CaTiPd2 (P4/mmm)

CaTiPd2 was derived from CaTiNi2 (P4/mmm) by replacing Ni by Pd.

Method
Structure relaxed by r2SCAN in our DFT code. Relaxed separately: PBEsol (our DFT code).

Computing times, on virtual CPUs of a shared AMD EPYC server
Method | k-points | One run
r2SCAN (our DFT code) | 11×11×5 | 22 s on 1 CPU
PBEsol (our DFT code) | 11×11×5 | 17 s on 1 CPU
MS-PBEl (VASP) | 11×11×5 | not given
MS2 (GPAW) | 11×11×5 | not given
HSE06 (our DFT code) | 9×9×4 | 42 s on 2 CPUs
HSE12 (our DFT code) | 9×9×4 | 53 s on 2 CPUs
RPA@r2SCAN (VASP) | n/a | not given
One run is the wall time to compute the 4-atom cell from scratch, at fixed geometry with those k-points, plus any analysis of its bands, orbitals and charges, which differs between methods. The RPA's time for a cell covers about twenty starts of its program, on the primitive cell and several k-meshes, which count as one run.

The plasma energy is the unscreened one, from the bands' slopes on the Fermi surface, which was sampled on a fine grid of its own, and not on the k-mesh. It is not the plasmon's energy, which is shifted by transitions between bands. Among metals that have been measured, Drude fits to optical data mostly come within 10% of such values for simple and noble metals. They are up to about 40% lower for transition metals and their compounds, and lower still for strongly correlated ones. The mean over directions is a root mean square, and can be far from the value in any one direction: here the values in the basal plane and along c differ by a factor of up to 1.5. The resistivity is only the part that phonons cause in a perfect, ordered crystal, by the Boltzmann equation with harmonic phonons and no thermal expansion. In tests, half of 74 compounds measured 1.1 to 2 times r2SCAN's value, or 1.2 to 2.1 times PBEsol's, in part from their defects. A quarter measured more, carbides often several times as much, and a few about a third less than was computed. The mean over directions is the inverse of the mean conductivity, and is near a polycrystal's value.

Structure
The crystal is tetragonal (P4/mmm). Its primitive cell in POSCAR format:
CaTiPd2
1.0
3.2355 0 0
0 3.2355 0
0 0 7.1252
Ca Ti Pd
1 1 2
Direct
0 0 0
0 0 0.5
0.5 0.5 0.3029
0.5 0.5 0.6971

Stability
At 0 K, r2SCAN finds no imaginary vibration in a supercell of 128 atoms. The RPA's numerical error is about 5 meV per atom in a crystal with a clear gap and 15 in one without, or at times three times that, so it doesn't resolve smaller differences. In RPA@r2SCAN (VASP), at the r2SCAN geometry, this crystal's formation energy from the elements is −0.557 eV/atom.

Properties
Formation energy (eV/atom): r2SCAN gives −0.601, PBEsol gives −0.580
Volume per atom (Å³): r2SCAN gives 18.65, PBEsol gives 18.20
Resistivity from phonons at 300 K (mean over directions), in μΩ cm: r2SCAN gives 21.8, PBEsol gives 22.3
Drude plasma energy (mean over directions), in eV: r2SCAN gives 4.20, PBEsol gives 4.12

It has no band gap in r2SCAN. It has none in HSE06 or HSE12 either.